Relaxed structures: VAu4

Biaxial strain was applied to VAu4 in the (100) plane. Positive strain is tensile. The atoms and the rest of the lattice relaxed, so that the only stress is the imposed one.

VAu4 (C2/m), spin-polarized, relaxed in r2SCAN:
{"group": "C2/m", "cell": {"a": 9.2, "b": 3.991, "c": 6.521, "beta": 134.72}, "sites": [["Au", "4i", 0.1041, 0.5, 0.8064], ["Au", "4i", 0.2078, 0, 0.6052], ["V", "2a", 0, 0, 0]]}

VAu4 (C2/m), spin-polarized, relaxed in HSE06:
{"group": "C2/m", "cell": {"a": 9.227, "b": 3.985, "c": 6.518, "beta": 134.05}, "sites": [["Au", "4i", 0.1032, 0.5, 0.8053], ["Au", "4i", 0.2062, 0, 0.6045], ["V", "2a", 0, 0, 0]]}

VAu4 (C2/m), +1% biaxial strain in the (100) plane, spin-polarized, relaxed in r2SCAN:
{"group": "C2/m", "cell": {"a": 9.189, "b": 4.031, "c": 6.435, "beta": 134.06}, "sites": [["Au", "4i", 0.1044, 0.5, 0.8056], ["Au", "4i", 0.2089, 0, 0.606], ["V", "2a", 0, 0, 0]]}

VAu4 (C2/m), +1% biaxial strain in the (100) plane, spin-polarized, relaxed in PBEsol:
{"group": "C2/m", "cell": {"a": 9.049, "b": 4.014, "c": 6.341, "beta": 134.34}, "sites": [["Au", "4i", 0.1043, 0.5, 0.8078], ["Au", "4i", 0.2058, 0, 0.6016], ["V", "2a", 0, 0, 0]]}

VAu4 (C2/m), +1% biaxial strain in the (100) plane, spin-polarized, relaxed in HSE06:
{"group": "C2/m", "cell": {"a": 9.202, "b": 4.025, "c": 6.438, "beta": 133.3}, "sites": [["Au", "4i", 0.1033, 0.5, 0.8047], ["Au", "4i", 0.2071, 0, 0.6055], ["V", "2a", 0, 0, 0]]}

VAu4 (C2/m), +2% biaxial strain in the (100) plane, spin-polarized, relaxed in r2SCAN:
{"group": "C2/m", "cell": {"a": 9.167, "b": 4.071, "c": 6.354, "beta": 133.33}, "sites": [["Au", "4i", 0.1046, 0.5, 0.8049], ["Au", "4i", 0.2099, 0, 0.6069], ["V", "2a", 0, 0, 0]]}

VAu4 (C2/m), +2% biaxial strain in the (100) plane, spin-polarized, relaxed in PBEsol:
{"group": "C2/m", "cell": {"a": 9.007, "b": 4.054, "c": 6.258, "beta": 133.49}, "sites": [["Au", "4i", 0.1044, 0.5, 0.8075], ["Au", "4i", 0.2059, 0, 0.6013], ["V", "2a", 0, 0, 0]]}

VAu4 (C2/m), +2% biaxial strain in the (100) plane, spin-polarized, relaxed in HSE06:
{"group": "C2/m", "cell": {"a": 9.176, "b": 4.065, "c": 6.363, "beta": 132.52}, "sites": [["Au", "4i", 0.1035, 0.5, 0.804], ["Au", "4i", 0.2081, 0, 0.6065], ["V", "2a", 0, 0, 0]]}

VAu4 (C2/m), +3% biaxial strain in the (100) plane, spin-polarized, relaxed in r2SCAN (doubtful: the cells may be in different spin or electronic states, so their differences needn't come from the stated change):
{"group": "C2/m", "cell": {"a": 9.105, "b": 4.111, "c": 6.267, "beta": 132.31}, "sites": [["Au", "4i", 0.1033, 0.5, 0.8074], ["Au", "4i", 0.2039, 0, 0.6], ["V", "2a", 0, 0, 0]]}

VAu4 (C2/m), +3% biaxial strain in the (100) plane, spin-polarized, relaxed in PBEsol:
{"group": "C2/m", "cell": {"a": 8.958, "b": 4.094, "c": 6.175, "beta": 132.56}, "sites": [["Au", "4i", 0.1045, 0.5, 0.8071], ["Au", "4i", 0.206, 0, 0.6013], ["V", "2a", 0, 0, 0]]}

VAu4 (C2/m), +3% biaxial strain in the (100) plane, spin-polarized, relaxed in HSE06:
{"group": "C2/m", "cell": {"a": 9.146, "b": 4.105, "c": 6.288, "beta": 131.7}, "sites": [["Au", "4i", 0.1037, 0.5, 0.8034], ["Au", "4i", 0.2092, 0, 0.6077], ["V", "2a", 0, 0, 0]]}

VAu4 (C2/m), +3% biaxial strain in the (100) plane, other dimensions held, spin-polarized, relaxed in r2SCAN:
{"group": "C2/m", "cell": {"a": 9.34, "b": 4.111, "c": 6.519, "beta": 133.87}, "sites": [["Au", "4i", 0.1053, 0.5, 0.8051], ["Au", "4i", 0.2123, 0, 0.6092], ["V", "2a", 0, 0, 0]]}

VAu4 (C2/m), +3% biaxial strain in the (100) plane, other dimensions held, spin-polarized, relaxed in PBEsol:
{"group": "C2/m", "cell": {"a": 9.205, "b": 4.094, "c": 6.426, "beta": 134.2}, "sites": [["Au", "4i", 0.1046, 0.5, 0.4016], ["Au", "4i", 0.2074, 0, 0.8119], ["V", "2a", 0, 0, 0]]}

VAu4 (C2/m), +3% biaxial strain in the (100) plane, other dimensions held, spin-polarized, relaxed in HSE06:
{"group": "C2/m", "cell": {"a": 9.37, "b": 4.105, "c": 6.519, "beta": 133.2}, "sites": [["Au", "4i", 0.1039, 0.5, 0.8038], ["Au", "4i", 0.2099, 0, 0.6081], ["V", "2a", 0, 0, 0]]}
